Relaxed structures: Ca2ZnGa4Al3

In Ca2ZnGa4Al3, one Ga atom in 12 (site 2 of 3) was replaced by In, Sn or Au. All runs used one cell of 30 atoms, in which the atoms and the lattice relaxed.

Ca2ZnGa4Al3 (C222), relaxed in r2SCAN:
{"group": "C222", "cell": {"a": 5.999, "b": 6.023, "c": 10.924}, "sites": [["Al", "2b", 0, 0.5, 0], ["Al", "4k", 0.25, 0.25, 0.6365], ["Ca", "4k", 0.25, 0.25, 0.2481], ["Ga", "2c", 0, 0.5, 0.5], ["Ga", "2d", 0, 0, 0.5], ["Ga", "4k", 0.25, 0.25, 0.8639], ["Zn", "2a", 0, 0, 0]]}

Ca2ZnGa4Al3 (C222), relaxed in PBEsol:
{"group": "C222", "cell": {"a": 5.96, "b": 5.977, "c": 10.902}, "sites": [["Al", "2b", 0, 0.5, 0], ["Al", "4k", 0.25, 0.25, 0.6374], ["Ca", "4k", 0.25, 0.25, 0.2479], ["Ga", "2c", 0, 0.5, 0.5], ["Ga", "2d", 0, 0, 0.5], ["Ga", "4k", 0.25, 0.25, 0.8638], ["Zn", "2a", 0, 0, 0]]}

Ca2ZnGa4Al3 (C222), relaxed in HSE06:
{"group": "C222", "cell": {"a": 6.026, "b": 6.06, "c": 11.014}, "sites": [["Al", "2b", 0, 0.5, 0], ["Al", "4k", 0.25, 0.25, 0.6368], ["Ca", "4k", 0.25, 0.25, 0.2486], ["Ga", "2c", 0, 0.5, 0.5], ["Ga", "2d", 0, 0, 0.5], ["Ga", "4k", 0.25, 0.25, 0.8634], ["Zn", "2a", 0, 0, 0]]}

In substituting for Ga (site 2 of 3) in Ca2ZnGa4Al3 (C222), 1 in 12, relaxed in r2SCAN:
{"group": "C222", "cell": {"a": 6.055, "b": 18.097, "c": 10.982}, "sites": [["Al", "2b", 0, 0.5, 0], ["Al", "4g", 0, 0.1675, 0], ["Al", "4k", 0.25, 0.25, 0.6375], ["Al", "8l", 0.239, 0.4132, 0.3596], ["Ca", "4k", 0.25, 0.25, 0.2446], ["Ca", "8l", 0.2462, 0.0831, 0.756], ["Ga", "2c", 0, 0.5, 0.5], ["Ga", "4h", 0, 0.1678, 0.5], ["Ga", "4h", 0, 0.3316, 0.5], ["Ga", "4k", 0.25, 0.25, 0.8639], ["Ga", "8l", 0.2489, 0.4161, 0.1339], ["In", "2d", 0, 0, 0.5], ["Zn", "2a", 0, 0, 0], ["Zn", "4g", 0, 0.3327, 0]]}

In substituting for Ga (site 2 of 3) in Ca2ZnGa4Al3 (C222), 1 in 12, relaxed in PBEsol:
{"group": "C222", "cell": {"a": 6.01, "b": 17.968, "c": 10.961}, "sites": [["Al", "2b", 0, 0.5, 0], ["Al", "4g", 0, 0.1674, 0], ["Al", "4k", 0.25, 0.25, 0.6386], ["Al", "8l", 0.2388, 0.4131, 0.3588], ["Ca", "4k", 0.25, 0.25, 0.2442], ["Ca", "8l", 0.2461, 0.083, 0.7561], ["Ga", "2c", 0, 0.5, 0.5], ["Ga", "4h", 0, 0.1679, 0.5], ["Ga", "4h", 0, 0.3315, 0.5], ["Ga", "4k", 0.25, 0.25, 0.864], ["Ga", "8l", 0.2491, 0.4162, 0.1338], ["In", "2d", 0, 0, 0.5], ["Zn", "2a", 0, 0, 0], ["Zn", "4g", 0, 0.3328, 0]]}

In substituting for Ga (site 2 of 3) in Ca2ZnGa4Al3 (C222), 1 in 12, relaxed in HSE06:
{"group": "C222", "cell": {"a": 6.09, "b": 18.181, "c": 11.067}, "sites": [["Al", "2b", 0, 0.5, 0], ["Al", "4g", 0, 0.1674, 0], ["Al", "4k", 0.25, 0.25, 0.6377], ["Al", "8l", 0.2395, 0.4133, 0.3595], ["Ca", "4k", 0.25, 0.25, 0.2454], ["Ca", "8l", 0.2464, 0.0831, 0.7553], ["Ga", "2c", 0, 0.5, 0.5], ["Ga", "4h", 0, 0.1679, 0.5], ["Ga", "4h", 0, 0.3317, 0.5], ["Ga", "4k", 0.25, 0.25, 0.8634], ["Ga", "8l", 0.249, 0.4162, 0.1344], ["In", "2d", 0, 0, 0.5], ["Zn", "2a", 0, 0, 0], ["Zn", "4g", 0, 0.3327, 0]]}

Sn substituting for Ga (site 2 of 3) in Ca2ZnGa4Al3 (C222), 1 in 12, relaxed in r2SCAN:
{"group": "C222", "cell": {"a": 6.066, "b": 18.299, "c": 10.905}, "sites": [["Al", "2b", 0, 0.5, 0], ["Al", "4g", 0, 0.1668, 0], ["Al", "4k", 0.25, 0.25, 0.6389], ["Al", "8l", 0.2374, 0.4115, 0.3621], ["Ca", "4k", 0.25, 0.25, 0.2445], ["Ca", "8l", 0.2475, 0.0833, 0.7553], ["Ga", "2c", 0, 0.5, 0.5], ["Ga", "4h", 0, 0.1701, 0.5], ["Ga", "4h", 0, 0.3294, 0.5], ["Ga", "4k", 0.25, 0.25, 0.8659], ["Ga", "8l", 0.2499, 0.4167, 0.1346], ["Sn", "2d", 0, 0, 0.5], ["Zn", "2a", 0, 0, 0], ["Zn", "4g", 0, 0.3335, 0]]}

Sn substituting for Ga (site 2 of 3) in Ca2ZnGa4Al3 (C222), 1 in 12, relaxed in PBEsol:
{"group": "C222", "cell": {"a": 6.028, "b": 18.185, "c": 10.875}, "sites": [["Al", "2b", 0, 0.5, 0], ["Al", "4g", 0, 0.1666, 0], ["Al", "4k", 0.25, 0.25, 0.64], ["Al", "8l", 0.2367, 0.4113, 0.3614], ["Ca", "4k", 0.25, 0.25, 0.2439], ["Ca", "8l", 0.2472, 0.0832, 0.7554], ["Ga", "2c", 0, 0.5, 0.5], ["Ga", "4h", 0, 0.17, 0.5], ["Ga", "4h", 0, 0.3291, 0.5], ["Ga", "4k", 0.25, 0.25, 0.8663], ["Ga", "8l", 0.25, 0.4168, 0.1345], ["Sn", "2d", 0, 0, 0.5], ["Zn", "2a", 0, 0, 0], ["Zn", "4g", 0, 0.3337, 0]]}

Sn substituting for Ga (site 2 of 3) in Ca2ZnGa4Al3 (C222), 1 in 12, relaxed in HSE06:
{"group": "C222", "cell": {"a": 6.099, "b": 18.4, "c": 10.987}, "sites": [["Al", "2b", 0, 0.5, 0], ["Al", "4g", 0, 0.1667, 0], ["Al", "4k", 0.25, 0.25, 0.6391], ["Al", "8l", 0.2382, 0.4117, 0.3622], ["Ca", "4k", 0.25, 0.25, 0.2454], ["Ca", "8l", 0.2479, 0.0833, 0.7545], ["Ga", "2c", 0, 0.5, 0.5], ["Ga", "4h", 0, 0.1701, 0.5], ["Ga", "4h", 0, 0.3295, 0.5], ["Ga", "4k", 0.25, 0.25, 0.8655], ["Ga", "8l", 0.25, 0.0833, 0.1352], ["Sn", "2d", 0, 0, 0.5], ["Zn", "2a", 0, 0, 0], ["Zn", "4g", 0, 0.3336, 0]]}

Au substituting for Ga (site 2 of 3) in Ca2ZnGa4Al3 (C222), 1 in 12, relaxed in r2SCAN:
{"group": "C222", "cell": {"a": 5.971, "b": 17.945, "c": 10.998}, "sites": [["Al", "2b", 0, 0.5, 0], ["Al", "4g", 0, 0.1668, 0], ["Al", "4k", 0.25, 0.25, 0.6359], ["Al", "8l", 0.2451, 0.0812, 0.3625], ["Au", "2d", 0, 0, 0.5], ["Ca", "4k", 0.25, 0.25, 0.2486], ["Ca", "8l", 0.2482, 0.4164, 0.7523], ["Ga", "2c", 0, 0.5, 0.5], ["Ga", "4h", 0, 0.1658, 0.5], ["Ga", "4h", 0, 0.335, 0.5], ["Ga", "4k", 0.25, 0.25, 0.8628], ["Ga", "8l", 0.2491, 0.4161, 0.1365], ["Zn", "2a", 0, 0, 0], ["Zn", "4g", 0, 0.333, 0]]}

Au substituting for Ga (site 2 of 3) in Ca2ZnGa4Al3 (C222), 1 in 12, relaxed in PBEsol:
{"group": "C222", "cell": {"a": 5.924, "b": 17.811, "c": 10.984}, "sites": [["Al", "2b", 0, 0.5, 0], ["Al", "4g", 0, 0.167, 0], ["Al", "4k", 0.25, 0.25, 0.6367], ["Al", "8l", 0.245, 0.081, 0.3614], ["Au", "2d", 0, 0, 0.5], ["Ca", "4k", 0.25, 0.25, 0.2485], ["Ca", "8l", 0.2482, 0.4164, 0.7528], ["Ga", "2c", 0, 0.5, 0.5], ["Ga", "4h", 0, 0.1658, 0.5], ["Ga", "4h", 0, 0.3352, 0.5], ["Ga", "4k", 0.25, 0.25, 0.8625], ["Ga", "8l", 0.2492, 0.4161, 0.1366], ["Zn", "2a", 0, 0, 0], ["Zn", "4g", 0, 0.3329, 0]]}

Au substituting for Ga (site 2 of 3) in Ca2ZnGa4Al3 (C222), 1 in 12, relaxed in HSE06:
{"group": "C222", "cell": {"a": 6.001, "b": 18.031, "c": 11.086}, "sites": [["Al", "2b", 0, 0.5, 0], ["Al", "4g", 0, 0.1668, 0], ["Al", "4k", 0.25, 0.25, 0.6361], ["Al", "8l", 0.2445, 0.0809, 0.3623], ["Au", "2d", 0, 0, 0.5], ["Ca", "4k", 0.25, 0.25, 0.2495], ["Ca", "8l", 0.2481, 0.4164, 0.7513], ["Ga", "2c", 0, 0.5, 0.5], ["Ga", "4h", 0, 0.1657, 0.5], ["Ga", "4h", 0, 0.3351, 0.5], ["Ga", "4k", 0.25, 0.25, 0.8623], ["Ga", "8l", 0.2491, 0.4161, 0.1371], ["Zn", "2a", 0, 0, 0], ["Zn", "4g", 0, 0.3331, 0]]}
